Monoclinic YClI2 from first principles

This crystal was derived from YClBr2 (C2/m) by replacing Br by I.

How was it computed?
VASP relaxed the cell in HSE06+D3, with PBE PAW potentials (Cl, Y_sv, I_GW), a 450 eV cutoff, Gaussian smearing of 0.02 eV, 25% exact exchange screened at 0.2 1/Å, and energies, forces and stresses corrected to twice the k-points along each axis by r2SCAN's change. A copy was also relaxed with r2SCAN+D3(BJ) (our DFT code) and the machine-learned potential PET-OMat-S+D3(BJ).

Computing times, on virtual CPUs of a shared AMD EPYC server
Method | k-points | One run
HSE06+D3 (VASP) | 2×2×2 | not given
r2SCAN+D3(BJ) (our DFT code) | 5×5×4 | 72 s on 1 CPU
mBEEF (VASP) | 5×5×4 | not given
SCAN (VASP) | 5×5×4 | not given
HISS (our DFT code) | 3×3×2 | 72 s on 1 CPU
HSE06+BSE (VASP) | 4×4×4 | not given
PET-OMat-S+D3(BJ) | n/a | under 1 s on 1 CPU
One run is the wall time to compute the 8-atom cell from scratch, at fixed geometry with those k-points, plus any analysis of its bands, orbitals and charges, which differs between methods. Semilocal runs correct the energies, forces and stresses of HSE06+D3 (VASP) for a coarse k-mesh, and a single run's time leaves them out. The time of a method with +BSE in its name includes its semilocal bands and screening, but not the run whose gap it borrows.

Spin-orbit coupling is left out of the properties listed below, though the crystal holds I. The formation energy's elemental references include the I2 molecule. HSE06+D3 (VASP): In tests on layered crystals, this functional mostly had a layer's own lattice within 1%, but put the layers 2 to 3% too far apart. The HSE06+D3 k-mesh is coarse, which can put its gap about 0.1 eV off.

Where are the atoms?
The crystal is monoclinic (C2/m). Its primitive cell in POSCAR format:
YClI2
1.0
-7.2732 -0.0615 0.0404
3.3973 -6.4314 0.0404
1.2233 2.0493 7.1529
Cl I Y
2 4 2
Direct
0.1857 0.1857 0.2029
0.8143 0.8143 0.7971
0.0763 0.422 0.7545
0.9237 0.578 0.2455
0.578 0.9237 0.2455
0.422 0.0763 0.7545
0.8394 0.1606 0
0.1606 0.8394 0

What is known of its stability?
At 0 K, HSE06+D3 finds no imaginary vibration at the zone centre.

What does the calculation predict?
Property | HSE06+D3 | r2SCAN+D3(BJ) | PET-OMat-S+D3(BJ)
Band gap (eV) | 4.04 | 3.23 | n/a
Formation energy (eV/atom) | n/a | −2.163 | −2.026
Volume per atom (Å³) | 42.16 | 40.51 | 39.18
Bulk modulus (GPa) | n/a | n/a | 10

In HSE06+D3 the gap is indirect; the valence edge is mainly I p; the conduction edge is mainly Y d. Local-orbital LDA in the program SIESTA disagrees on the volume per atom, giving 36.08 Å³. Excitons were added by the Bethe-Salpeter equation (HSE06+BSE, in VASP), on r2SCAN bands moved rigidly to the gap of HSE06+D3. In tests, such excitons' binding energies lay 10 to 90% above those of published calculations. The ions are held still. In a polar crystal their screening weakens the real binding, at times severalfold if it is well under 1 eV. The equation's k-mesh and limited bands can put its refractive index 5% off, or 10% near the absorption edge. HSE06's gap is often 1 to 3 eV too narrow in a wide-gap crystal, and about 1 eV in a thin film, which puts the excitons too low by as much, and an index up to 15% too high. In HSE06+BSE, the lowest direct exciton's binding energy is 1.07 eV, the lowest bright exciton's energy is 3.25 eV and the mean refractive index at 589 nm is 2.11. The binding energy counts from the smallest direct gap, and that exciton is dark or weak.